Relaxed structures: CoPt3

In CoPt3, a fraction x of the Pt atoms was replaced by Pd. Every composition used one cell of 8 atoms with 6 of these sites, and the atoms and the lattice relaxed.

CoPd3 (Pm-3m), spin-polarized, relaxed in r2SCAN:
{"group": "Pm-3m", "cell": {"a": 3.848}, "sites": [["Co", "1a", 0, 0, 0], ["Pd", "3c", 0, 0.5, 0.5]]}

CoPd3 (Pm-3m), spin-polarized, relaxed in r2SCAN+rVV10:
{"group": "Pm-3m", "cell": {"a": 3.83}, "sites": [["Co", "1a", 0, 0, 0], ["Pd", "3c", 0, 0.5, 0.5]]}

CoPd3 (Pm-3m), spin-polarized, relaxed in HSE06:
{"group": "Pm-3m", "cell": {"a": 3.882}, "sites": [["Co", "1a", 0, 0, 0], ["Pd", "3c", 0, 0.5, 0.5]]}
